Relaxed structures: SrTaF7

In SrTaF7, one F atom in 28 (site 3 of 5) was replaced by Cl or Se. All runs used one cell of 36 atoms, in which the atoms and the lattice relaxed.

SrTaF7 (P21/m), relaxed in r2SCAN+D3(BJ):
{"group": "P2_1/m", "cell": {"a": 4.849, "b": 7.195, "c": 6.691, "beta": 94.27}, "sites": [["F", "2e", 0.162, 0.75, 0.9538], ["F", "2e", 0.3549, 0.25, 0.9454], ["F", "2e", 0.4159, 0.25, 0.4944], ["F", "4f", 0.1919, 0.575, 0.6412], ["F", "4f", 0.3224, 0.0265, 0.2136], ["Sr", "2e", 0.0321, 0.75, 0.3172], ["Ta", "2e", 0.4636, 0.75, 0.7829]]}

Cl substituting for F (site 3 of 5) in SrTaF7 (P21/m), 1 in 28, relaxed in r2SCAN:
36
Lattice="-4.5297 0 -6.8558 5.3317 0 -6.7099 4.9307 -7.2647 0.073" pbc="T T T"
Ta 3.356 -5.498 -12.022
Sr 1.159 -1.816 -11.417
F 4.592 -4.173 -11.154
F 4.601 -6.685 -11.02
F 3.391 -1.816 -10.247
F 2.662 -5.36 -10.148
F 1.497 -3.115 -9.272
F 1.497 -0.517 -9.272
Sr 5.336 -5.403 -8.858
F 3.857 -3.327 -8.362
Ta 2.686 -1.816 -8.357
F 3.857 -0.305 -8.362
Ta -2.075 -1.816 -8.3
F -1.165 -0.122 -8.165
F 1.088 -1.816 -7.264
F 6.197 -1.816 -7.052
F 7.097 -5.643 -6.976
F 2.166 -5.254 -7.049
F -0.459 -5.589 -6.499
F 4.472 -5.308 -6.426
F -1.386 -1.816 -6.447
Cl 3.399 -1.816 -6.077
F 1.914 -7.006 -5.374
F 6.845 -3.891 -5.301
Ta 2.955 -5.399 -5.239
F 1.775 -3.901 -5.097
F 6.706 -6.996 -5.025
Sr 0.379 -1.816 -4.66
F 4.191 -6.724 -4.371
F 4.2 -4.212 -4.237
F 2.261 -5.537 -3.365
F 3.413 -1.816 -3.129
F 1.213 -3.044 -2.471
F 1.213 -0.588 -2.471
Sr 4.935 -5.494 -2.075
F 3.365 -3.511 -1.309

Cl substituting for F (site 3 of 5) in SrTaF7 (P21/m), 1 in 28, relaxed in PBEsol:
36
Lattice="-4.5234 0 -6.833 5.3524 0 -6.7061 4.9379 -7.2711 0.0634" pbc="T T T"
Sr 1.195 -1.818 -11.385
F 4.621 -4.185 -11.126
F 4.625 -6.679 -10.997
F 3.429 -1.818 -10.233
F 2.662 -5.374 -10.131
F 1.523 -3.111 -9.258
F 1.523 -0.524 -9.258
Sr 5.364 -5.411 -8.855
F 3.879 -3.342 -8.348
Ta -2.055 -1.818 -8.291
Ta 2.724 -1.818 -8.342
F 3.879 -0.294 -8.348
F -1.146 -0.121 -8.171
F 1.14 -1.818 -7.237
F 7.079 -5.624 -6.964
F 2.141 -5.282 -7.027
F 6.251 -1.818 -7.034
F -0.481 -5.589 -6.494
F -1.33 -1.818 -6.452
F 4.457 -5.318 -6.431
Cl 3.453 -1.818 -6.075
F 1.932 -7.027 -5.348
F 6.87 -3.88 -5.284
Ta 7.893 -5.501 -5.164
Ta 2.955 -5.405 -5.228
F 1.803 -3.881 -5.1
F 6.741 -7.026 -5.037
Sr 0.391 -1.818 -4.643
F 4.206 -6.721 -4.356
F 4.21 -4.227 -4.228
F 2.247 -5.533 -3.362
F 3.406 -1.818 -3.154
F 1.208 -3.043 -2.47
F 1.208 -0.593 -2.47
Sr 4.95 -5.496 -2.086
F 3.377 -3.514 -1.338

Cl substituting for F (site 3 of 5) in SrTaF7 (P21/m), 1 in 28, relaxed in r2SCAN+D3(BJ):
36
Lattice="-4.5095 0 -6.8284 5.3037 0 -6.6803 4.9066 -7.2381 0.0741" pbc="T T T"
Ta 3.341 -5.479 -11.979
Sr 1.151 -1.81 -11.37
F 4.567 -4.151 -11.109
F 4.58 -6.67 -10.973
F 3.372 -1.81 -10.202
F 2.651 -5.34 -10.102
F 1.483 -3.11 -9.229
F 1.483 -0.509 -9.229
Sr 5.304 -5.382 -8.822
F 3.844 -3.313 -8.318
Ta -2.071 -1.81 -8.258
Ta 2.665 -1.81 -8.314
F 3.844 -0.306 -8.318
F -1.161 -0.117 -8.115
F 1.06 -1.81 -7.229
F 7.077 -5.633 -6.964
F 2.171 -5.224 -7.038
F 6.141 -1.81 -7.028
F -0.437 -5.571 -6.472
F 4.47 -5.286 -6.398
F -1.405 -1.81 -6.399
Cl 3.365 -1.81 -6.035
F 1.895 -6.976 -5.365
F 6.802 -3.881 -5.291
Ta 2.944 -5.378 -5.224
F 1.753 -3.892 -5.081
F 6.66 -6.965 -5.007
Sr 0.376 -1.81 -4.639
F 4.17 -6.706 -4.354
F 4.182 -4.188 -4.219
F 2.254 -5.517 -3.348
F 3.408 -1.81 -3.107
F 1.208 -3.038 -2.466
F 1.208 -0.581 -2.466
Sr 4.907 -5.475 -2.068
F 3.349 -3.502 -1.287

Se substituting for F (site 3 of 5) in SrTaF7 (P21/m), 1 in 28, spin-polarized, relaxed in r2SCAN:
36
Lattice="-4.8197 0.1803 -7.1989 5.1933 -0.005 -6.7346 5.1333 -7.1839 0.3245" pbc="T T T"
F 2.166 -3.843 -12.087
Ta 3.165 -5.486 -12
Sr 0.71 -1.967 -11.67
F 4.432 -4.079 -11.094
F 4.535 -6.478 -10.979
F 2.974 -1.669 -10.582
F 2.529 -5.229 -10.09
F 1.161 -2.834 -9.364
F 1.115 -0.291 -9.343
F 3.627 0.049 -9.046
Sr 5.12 -5.105 -8.851
Ta 2.478 -1.472 -8.653
F 3.578 -3.021 -8.547
F -1.407 0.006 -8.385
F 1.21 -1.747 -7.21
F 2.011 -5.112 -7.045
F 6.187 -2.476 -6.95
F -1.498 -1.835 -6.874
F -0.678 -4.965 -6.58
F 4.34 -4.742 -6.483
Se 3.689 -0.9 -6.45
F 6.93 -5.832 -6.442
F 1.821 -6.928 -5.502
Ta 2.895 -5.303 -5.303
F 2.171 -3.487 -5.239
Sr 0.106 -1.887 -4.953
F 4.163 -6.707 -4.849
F 1.677 -0.011 -4.694
F 4.234 -4.384 -4.037
F 1.969 -5.36 -3.604
F 3.413 -1.788 -3.051
F 1.094 -2.729 -2.687
F 1.068 -0.461 -1.773
Sr 5.146 -5.274 -1.703
F 3.093 -3.669 -1.462
Ta 2.41 -1.839 -1.4

Se substituting for F (site 3 of 5) in SrTaF7 (P21/m), 1 in 28, spin-polarized, relaxed in PBEsol:
36
Lattice="-4.8181 0.1741 -7.1846 5.1927 0.0019 -6.7218 5.1229 -7.1746 0.3238" pbc="T T T"
F 2.157 -3.843 -12.087
Ta 3.155 -5.494 -11.998
Sr 0.715 -1.977 -11.635
F 4.429 -4.071 -11.103
F 4.527 -6.474 -10.961
F 2.976 -1.659 -10.546
F 2.525 -5.22 -10.082
F 1.16 -2.827 -9.33
F 1.12 -0.275 -9.309
F 3.64 0.055 -8.992
Sr 5.071 -5.106 -8.881
Ta 2.478 -1.458 -8.617
F 3.58 -3.006 -8.508
F -1.405 0.004 -8.387
F 1.215 -1.739 -7.172
F 1.984 -5.113 -7.029
F 6.182 -2.406 -6.911
F -1.481 -1.825 -6.863
F -0.686 -4.996 -6.594
F 4.325 -4.779 -6.5
F 6.915 -5.837 -6.44
Se 3.675 -0.896 -6.406
F 1.811 -6.918 -5.474
Ta 2.885 -5.297 -5.292
F 2.166 -3.48 -5.234
Sr 0.101 -1.884 -4.933
F 4.148 -6.7 -4.809
F 1.672 -0.018 -4.689
F 4.239 -4.364 -4.048
F 1.965 -5.34 -3.586
F 3.407 -1.79 -3.057
F 1.082 -2.741 -2.663
F 1.077 -0.452 -1.81
Sr 5.151 -5.267 -1.709
F 3.1 -3.657 -1.452
Ta 2.409 -1.832 -1.399

Se substituting for F (site 3 of 5) in SrTaF7 (P21/m), 1 in 28, spin-polarized, relaxed in r2SCAN+D3(BJ):
36
Lattice="-4.798 0.1858 -7.1692 5.1713 0.0044 -6.7076 5.1084 -7.1491 0.3307" pbc="T T T"
F 2.154 -3.814 -12.034
Ta 3.159 -5.452 -11.947
Sr 0.701 -1.943 -11.618
F 4.418 -4.051 -11.035
F 4.527 -6.445 -10.924
F 2.965 -1.651 -10.544
F 2.522 -5.2 -10.038
F 1.149 -2.811 -9.323
F 1.096 -0.28 -9.319
Sr 5.109 -5.066 -8.792
F 8.706 -7.07 -8.687
Ta 2.464 -1.448 -8.619
F 3.561 -2.997 -8.506
F -1.403 0.016 -8.331
F 1.196 -1.713 -7.176
F 2.014 -5.068 -7.023
F 6.142 -2.47 -6.921
F -1.503 -1.834 -6.831
F -0.663 -4.923 -6.55
F 6.901 -5.8 -6.424
F 4.337 -4.693 -6.444
Se 3.682 -0.881 -6.426
F 1.813 -6.892 -5.49
Ta 2.886 -5.269 -5.28
F 2.168 -3.452 -5.213
Sr 0.106 -1.878 -4.926
F 4.153 -6.673 -4.83
F 1.675 -0.015 -4.678
F 4.22 -4.357 -4.004
F 1.957 -5.331 -3.587
F 3.392 -1.774 -3.035
F 1.079 -2.714 -2.679
F 1.048 -0.454 -1.756
Sr 5.122 -5.247 -1.695
F 3.068 -3.662 -1.455
Ta 2.391 -1.831 -1.386
